Computed properties of Pd8Pb2Bi (C2/m)

This crystal was derived from Pd8Si2Bi (C2/m) by replacing Si by Pb.

r2SCAN: meta-GGA DFT (our DFT code), gave the structure
HSE06: hybrid DFT (our DFT code), at the r2SCAN geometry
PBEsol: plane-wave DFT (our DFT code), relaxed for itself
vdW-DF3-opt2: plane-wave DFT (Quantum ESPRESSO), at the r2SCAN geometry

Computing times, on virtual CPUs of a shared AMD EPYC server
Method | k-points | One run
r2SCAN (our DFT code) | 8×5×8 | 2.5 min on 2 CPUs
r2SCAN (VASP) | 8×5×8 | not given
PBEsol (our DFT code) | 8×5×8 | 2.1 min on 1 CPU
vdW-DF3-opt2 (Quantum ESPRESSO) | 8×5×8 | not given
r2SCAN+SOC (our DFT code) | 8×5×8 | 2.6 min on 6 CPUs
HSE06 (our DFT code) | 8×5×8 | 2.1 min on 16 CPUs
One run is the wall time to compute the 11-atom cell from scratch, at fixed geometry with those k-points, plus any analysis of its bands, orbitals and charges, which differs between methods.

HSE06 tends to make a metal's bands too wide and its moments too large, so a GGA is often nearer to measurement. vdW-DF3-opt2 is a nonlocal van der Waals functional of the third generation, whose exchange and kernel were fitted together to molecular dimers. The density of states is a broadened average over interpolated bands, and can be 20% or more from the value at the Fermi level itself.

data_Pd8Pb2Bi
_symmetry_space_group_name_H-M 'C2/m'
_symmetry_Int_Tables_number 12
_cell_length_a 15.086
_cell_length_b 4.164
_cell_length_c 6.472
_cell_angle_alpha 90
_cell_angle_beta 108.16
_cell_angle_gamma 90
loop_
_atom_site_label
_atom_site_fract_x
_atom_site_fract_y
_atom_site_fract_z
Pb1 0.2944 0 0.3371
Pd1 0.0863 0 0.4595
Pd2 0.8265 0 0.0773
Pd3 0.6545 0 0.2133
Pd4 0.4659 0 0.2643
Bi1 0 0 0

Method | Formation energy (eV/atom) | Volume per atom (Å³) | Density of states within 0.4 eV of E_F (states/eV per atom)
r2SCAN | −0.246 | 17.56 | 0.47
HSE06 | n/a | n/a | 0.36
PBEsol | −0.225 | 17.07 | 0.54
vdW-DF3-opt2 | n/a | n/a | 0.53

It has no band gap in r2SCAN. It has none in HSE06 either. The machine-learned potential SevenNet-0 has no result, as it relaxes the crystal to another structure.